Computed properties of DyYTi4Co4 (Cmmm)

This crystal was built from YTi2Co2 (I4/mmm) by replacing 50% of the Y by Dy in an ordered pattern.

Method
The geometry is from PBEsol (420 eV cutoff) under symmetry constraints. Values from the machine-learned potential MACE-MPA-0 and r2SCAN follow a separate relaxation.

Computing times, on virtual CPUs of a shared AMD EPYC server
Method | k-points | One run
PBEsol | 6×6×5 | 1.7 min on 4 CPUs
r2SCAN | 6×6×5 | 2 min on 6 CPUs
MACE-MPA-0 | n/a | under 1 s on 1 CPU
One run is the wall time to compute the 10-atom cell from scratch, at fixed geometry with those k-points, plus any analysis of its bands, orbitals and charges, which differs between methods.

PBEsol: Without U the 4f levels lie too near the Fermi level. r2SCAN: Without U the 4f levels lie too near the Fermi level. Bulk DyYTi4Co4 was computed with parallel spins. At its relaxed geometry under PBEsol, the lower of two antiparallel starts ends within 15 meV per magnetic atom, so the true order is left open.

Structure
The crystal is orthorhombic (Cmmm). Its primitive cell in extended XYZ format, in Å:
10
Lattice="-2.0434 -2.0434 -4.8709 2.0434 2.0434 -4.8709 4.0926 -4.0926 0" pbc="T T T"
Ti 2.045 -0.001 -2.435
Ti 2.048 -4.091 -2.435
Ti 0.001 -2.045 -2.435
Ti 4.091 -2.048 -2.435
Co 0 0 -5.997
Co 2.046 -2.046 -1.127
Co 2.046 -2.046 -8.615
Co 0 0 -3.745
Dy 0 0 0
Y 2.046 -2.046 -4.871

Properties
Property | PBEsol | MACE-MPA-0 | r2SCAN
Formation energy (eV/atom) | −0.298 | −0.317 | n/a
Spin moment per atom (μB) | 0.49 | n/a | 0.16
Volume per atom (Å³) | 16.29 | 17.13 | n/a
Bulk modulus (GPa) | n/a | 123 | n/a

It has no band gap in PBEsol, and the states at the Fermi level are mainly Dy f and Ti d. The hybrid HSE06 in a DFT program has no result, as its electronic state failed the program's own checks.

Stability
At 0 K, MACE-MPA-0 finds no imaginary vibration in a supercell of 80 atoms.